Computed properties of SrHgBr3 (R3c)

This crystal was derived from CaHgH3 (R3c; itself made from LiMgH3 by substitution) by replacing H by F, then replacing Ca by Pb, then replacing Pb by Sr, then replacing F by Br.

PBEsol: plane-wave DFT, gave the structure
PET-MAD-S 1.6: machine-learned potential, relaxed for itself
r2SCAN: meta-GGA DFT, relaxed for itself

Computing times, on virtual CPUs of a shared Intel Xeon (Granite Rapids) server
Method | k-points | One run
PBEsol | 5×5×5 | 72 s on 1 CPU
r2SCAN | 5×5×5 | 1.9 min on 6 CPUs
HSE06 | 3×3×3 | 3.1 min on 2 CPUs
PET-MAD-S 1.6 | n/a | 1.2 s on 1 CPU
One run is the wall time to compute the 10-atom cell from scratch, at fixed geometry with those k-points, plus any analysis of its bands, orbitals and charges, which differs between methods.

A machine-learned potential finds that this structure, once disturbed, distorts and gains at least 43 meV per atom. The formation energy's elemental references include the Br2 molecule.

data_SrHgBr3
_symmetry_space_group_name_H-M 'R3c'
_symmetry_Int_Tables_number 161
_cell_length_a 7.477
_cell_length_b 7.477
_cell_length_c 21.257
_cell_angle_alpha 90
_cell_angle_beta 90
_cell_angle_gamma 120
loop_
_atom_site_label
_atom_site_fract_x
_atom_site_fract_y
_atom_site_fract_z
Br1 0.346 0.0219 0.2291
Sr1 0 0 0.4881
Hg1 0 0 0.3044

Sr has 6 Br at 3.05 to 3.07 Å; Hg has 6 Br at 2.98 to 3.06 Å.

At 0 K, PBEsol finds it unstable, with imaginary vibration at the zone centre (down to 103i cm⁻¹).

Method | Formation energy (eV/atom) | Volume per atom (Å³) | Bulk modulus (GPa) | Highest TO phonon at Γ (cm⁻¹)
PBEsol | −1.407 | 34.31 | n/a | 130
PET-MAD-S 1.6 | −1.581 | 35.81 | 26 | 140
r2SCAN | −1.571 | 35.84 | n/a | n/a

It has no band gap in PBEsol.